Relaxed structures: MgO

Films of MgO with (001) faces were cut to different thicknesses. Each has the bulk's composition, and bare surfaces. The in-plane lattice was held at the bulk's, and all atoms relaxed.

The (001) surface of MgO (Fm-3m), 4.3 Å film, relaxed in PBE (VASP):
4
Lattice="3.003 0 0 0 3.003 0 0 0 15.1279" pbc="T T F"
O 0 0 6.47
Mg 1.502 1.502 6.532
Mg 0 0 8.596
O 1.502 1.502 8.658

The (001) surface of MgO (Fm-3m), 6.4 Å film, relaxed in PBE (VASP):
6
Lattice="3.003 0 0 0 3.003 0 0 0 17.2559" pbc="T T F"
O 0 0 6.477
Mg 1.502 1.502 6.526
Mg 0 0 8.628
O 1.502 1.502 8.628
Mg 1.502 1.502 10.73
O 0 0 10.779

The (001) surface of MgO (Fm-3m), 10.6 Å film, relaxed in PBE (VASP):
10
Lattice="3.003 0 0 0 3.003 0 0 0 21.5117" pbc="T T F"
O 0 0 6.48
Mg 1.502 1.502 6.53
Mg 0 0 8.627
O 1.502 1.502 8.635
O 0 0 10.756
Mg 1.502 1.502 10.756
Mg 0 0 12.885
O 1.502 1.502 12.877
O 0 0 15.032
Mg 1.502 1.502 14.982
